Relaxed structures: Cu3V2O8

In Cu3V2O8, one Cu atom in 6 (4-fold site) was replaced by Cr or Au. All runs used one cell of 26 atoms, in which the atoms and the lattice relaxed.

Cr substituting for Cu (4-fold site) in Cu3V2O8 (P-1), 1 in 6, spin-polarized, relaxed in r2SCAN:
{"group": "P-1", "cell": {"a": 5.95, "b": 6.841, "c": 8.444, "alpha": 68.89, "beta": 84.3, "gamma": 78.01}, "sites": [["Cr", "1a", 0, 0, 0], ["Cu", "1h", 0.5, 0.5, 0.5], ["Cu", "2i", 0.1246, 0.0652, 0.6056], ["Cu", "2i", 0.3742, 0.4477, 0.8862], ["O", "2i", 0.0039, 0.2042, 0.766], ["O", "2i", 0.0907, 0.5826, 0.7714], ["O", "2i", 0.1941, 0.9474, 0.4288], ["O", "2i", 0.252, 0.3915, 0.4373], ["O", "2i", 0.2557, 0.0996, 0.0651], ["O", "2i", 0.3073, 0.5545, 0.0704], ["O", "2i", 0.4032, 0.9228, 0.7289], ["O", "2i", 0.4954, 0.3065, 0.7271], ["V", "2i", 0.1197, 0.5332, 0.2483], ["V", "2i", 0.3861, 0.9598, 0.255]]}

Cr substituting for Cu (4-fold site) in Cu3V2O8 (P-1), 1 in 6, spin-polarized, relaxed in PBEsol (doubtful):
{"group": "P-1", "cell": {"a": 5.831, "b": 6.902, "c": 8.324, "alpha": 68.79, "beta": 83.75, "gamma": 81.75}, "sites": [["Cr", "1a", 0, 0, 0], ["Cu", "1h", 0.5, 0.5, 0.5], ["Cu", "2i", 0.1268, 0.1006, 0.5928], ["Cu", "2i", 0.371, 0.4065, 0.9014], ["O", "2i", 0.0105, 0.8035, 0.2212], ["O", "2i", 0.1133, 0.5697, 0.7575], ["O", "2i", 0.1964, 0.9853, 0.413], ["O", "2i", 0.2386, 0.3857, 0.4548], ["O", "2i", 0.2579, 0.1098, 0.0458], ["O", "2i", 0.3077, 0.5206, 0.0834], ["O", "2i", 0.3767, 0.9256, 0.7499], ["O", "2i", 0.4765, 0.7011, 0.2746], ["V", "2i", 0.12, 0.5309, 0.2558], ["V", "2i", 0.3884, 0.9701, 0.2449]]}

Cr substituting for Cu (4-fold site) in Cu3V2O8 (P-1), 1 in 6, spin-polarized, relaxed in HISS:
{"group": "P-1", "cell": {"a": 5.968, "b": 6.919, "c": 8.4, "alpha": 69.53, "beta": 84.15, "gamma": 77.7}, "sites": [["Cr", "1a", 0, 0, 0], ["Cu", "1h", 0.5, 0.5, 0.5], ["Cu", "2i", 0.1218, 0.074, 0.6016], ["Cu", "2i", 0.3759, 0.438, 0.8904], ["O", "2i", 0.0013, 0.7914, 0.2344], ["O", "2i", 0.0895, 0.5717, 0.7734], ["O", "2i", 0.194, 0.9538, 0.4253], ["O", "2i", 0.2497, 0.3982, 0.4335], ["O", "2i", 0.2623, 0.0946, 0.0694], ["O", "2i", 0.3079, 0.5476, 0.0742], ["O", "2i", 0.4038, 0.9345, 0.725], ["O", "2i", 0.4983, 0.3035, 0.7253], ["V", "2i", 0.1197, 0.5349, 0.2477], ["V", "2i", 0.3871, 0.9582, 0.256]]}

Cr substituting for Cu (4-fold site) in Cu3V2O8 (P-1), 1 in 6, spin-polarized, relaxed in HSE06:
{"group": "P-1", "cell": {"a": 6.088, "b": 7.17, "c": 8.426, "alpha": 71.33, "beta": 85.33, "gamma": 75.01}, "sites": [["Cr", "1a", 0, 0, 0], ["Cu", "1h", 0.5, 0.5, 0.5], ["Cu", "2i", 0.1199, 0.0561, 0.6124], ["Cu", "2i", 0.3773, 0.4515, 0.8827], ["O", "2i", 0.007, 0.2005, 0.7727], ["O", "2i", 0.0799, 0.5601, 0.7847], ["O", "2i", 0.1905, 0.9425, 0.4308], ["O", "2i", 0.2537, 0.4206, 0.4226], ["O", "2i", 0.2564, 0.0722, 0.0814], ["O", "2i", 0.311, 0.5541, 0.0711], ["O", "2i", 0.4154, 0.9469, 0.7115], ["O", "2i", 0.491, 0.3099, 0.7206], ["V", "2i", 0.1196, 0.5475, 0.2392], ["V", "2i", 0.3858, 0.9448, 0.2657]]}

Au substituting for Cu (4-fold site) in Cu3V2O8 (P-1), 1 in 6, spin-polarized, relaxed in r2SCAN:
{"group": "P-1", "cell": {"a": 5.952, "b": 6.901, "c": 8.449, "alpha": 68.95, "beta": 84.24, "gamma": 79.55}, "sites": [["Au", "1a", 0, 0, 0], ["Cu", "1h", 0.5, 0.5, 0.5], ["Cu", "2i", 0.1281, 0.0828, 0.5956], ["Cu", "2i", 0.3739, 0.4356, 0.8894], ["O", "2i", 0.0052, 0.7931, 0.2362], ["O", "2i", 0.1, 0.581, 0.7648], ["O", "2i", 0.1948, 0.9602, 0.4226], ["O", "2i", 0.2448, 0.3864, 0.4432], ["O", "2i", 0.2631, 0.1068, 0.0571], ["O", "2i", 0.3095, 0.5287, 0.0813], ["O", "2i", 0.3967, 0.9282, 0.7314], ["O", "2i", 0.4938, 0.6966, 0.274], ["V", "2i", 0.1199, 0.5257, 0.2518], ["V", "2i", 0.3879, 0.9594, 0.2548]]}

Au substituting for Cu (4-fold site) in Cu3V2O8 (P-1), 1 in 6, spin-polarized, relaxed in PBEsol:
{"group": "P-1", "cell": {"a": 5.917, "b": 6.889, "c": 8.439, "alpha": 68.91, "beta": 84.36, "gamma": 80.43}, "sites": [["Au", "1a", 0, 0, 0], ["Cu", "1h", 0.5, 0.5, 0.5], ["Cu", "2i", 0.1308, 0.0899, 0.5925], ["Cu", "2i", 0.372, 0.4309, 0.8909], ["O", "2i", 0.01, 0.7956, 0.2358], ["O", "2i", 0.1012, 0.5756, 0.7669], ["O", "2i", 0.1921, 0.9658, 0.4206], ["O", "2i", 0.2433, 0.3848, 0.4463], ["O", "2i", 0.2662, 0.1081, 0.0534], ["O", "2i", 0.3115, 0.5277, 0.0806], ["O", "2i", 0.3946, 0.931, 0.7307], ["O", "2i", 0.4886, 0.6942, 0.2748], ["V", "2i", 0.1234, 0.5279, 0.2517], ["V", "2i", 0.3857, 0.959, 0.2541]]}
